Relaxed structures: Mo3CrN4

One point defect at a time was put into Mo3CrN4: N vacancy (next to 3 Cr and 3 Mo); N vacancy (next to 6 Mo); Cr vacancy. The perfect cell has 32 atoms. Its lattice was held, and the atoms relaxed.

A neutral Cr vacancy in Mo3CrN4 (P-3m1), 32-atom cell, spin-polarized, relaxed in PBEsol:
{"group": "P-3m1", "cell": {"a": 5.619, "c": 10.964}, "sites": [["Cr", "3f", 0, 0.5, 0.5], ["Mo", "1a", 0, 0, 0], ["Mo", "2c", 0, 0, 0.267], ["Mo", "3e", 0, 0.5, 0], ["Mo", "6i", 0.0031, 0.5015, 0.7404], ["N", "2d", "1/3", "2/3", 0.1347], ["N", "2d", "1/3", "2/3", 0.3866], ["N", "6i", 0.1662, 0.3323, 0.8651], ["N", "6i", 0.1699, 0.3398, 0.6182]]}
